Relaxed structures: ScN

In ScN, one Sc atom in 16 was replaced by Al, Cd or Pb. All runs used one cell of 32 atoms, in which the atoms and the lattice relaxed.

Al substituting for Sc in ScN (F-43m), 1 in 16, relaxed in r2SCAN:
{"group": "I-43m", "cell": {"a": 9.682}, "sites": [["Al", "2a", 0, 0, 0], ["N", "8c", 0.1161, 0.1161, 0.8839], ["N", "24g", 0.1246, 0.3737, 0.6263], ["Sc", "6b", 0, 0, 0.5], ["Sc", "24g", 0.0007, 0.2474, 0.2474]]}

Al substituting for Sc in ScN (F-43m), 1 in 16, relaxed in PBEsol:
{"group": "I-43m", "cell": {"a": 9.625}, "sites": [["Al", "2a", 0, 0, 0], ["N", "8c", 0.1168, 0.1168, 0.8832], ["N", "24g", 0.1246, 0.3738, 0.6262], ["Sc", "6b", 0, 0, 0.5], ["Sc", "24g", 0.0006, 0.2476, 0.2476]]}

Cd substituting for Sc in ScN (F-43m), 1 in 16, spin-polarized, relaxed in r2SCAN:
{"group": "I-43m", "cell": {"a": 9.769}, "sites": [["Cd", "2a", 0, 0, 0], ["N", "8c", 0.1339, 0.1339, 0.8661], ["N", "24g", 0.124, 0.3753, 0.6247], ["Sc", "6b", 0, 0, 0.5], ["Sc", "24g", 0.0012, 0.2511, 0.2511]]}

Cd substituting for Sc in ScN (F-43m), 1 in 16, spin-polarized, relaxed in PBEsol:
{"group": "I-43m", "cell": {"a": 9.704}, "sites": [["Cd", "2a", 0, 0, 0], ["N", "8c", 0.1338, 0.1338, 0.8662], ["N", "24g", 0.124, 0.3753, 0.6247], ["Sc", "6b", 0, 0, 0.5], ["Sc", "24g", 0.0011, 0.251, 0.251]]}

Pb substituting for Sc in ScN (F-43m), 1 in 16, spin-polarized, relaxed in r2SCAN:
{"group": "I-43m", "cell": {"a": 9.809}, "sites": [["N", "8c", 0.1385, 0.1385, 0.8615], ["N", "24g", 0.1237, 0.1237, 0.3753], ["Pb", "2a", 0, 0, 0], ["Sc", "6b", 0, 0, 0.5], ["Sc", "24g", 0.0009, 0.2532, 0.2532]]}

Pb substituting for Sc in ScN (F-43m), 1 in 16, spin-polarized, relaxed in PBEsol:
{"group": "I-43m", "cell": {"a": 9.748}, "sites": [["N", "8c", 0.1386, 0.1386, 0.8614], ["N", "24g", 0.1237, 0.1237, 0.3753], ["Pb", "2a", 0, 0, 0], ["Sc", "6b", 0, 0, 0.5], ["Sc", "24g", 0.001, 0.2533, 0.2533]]}
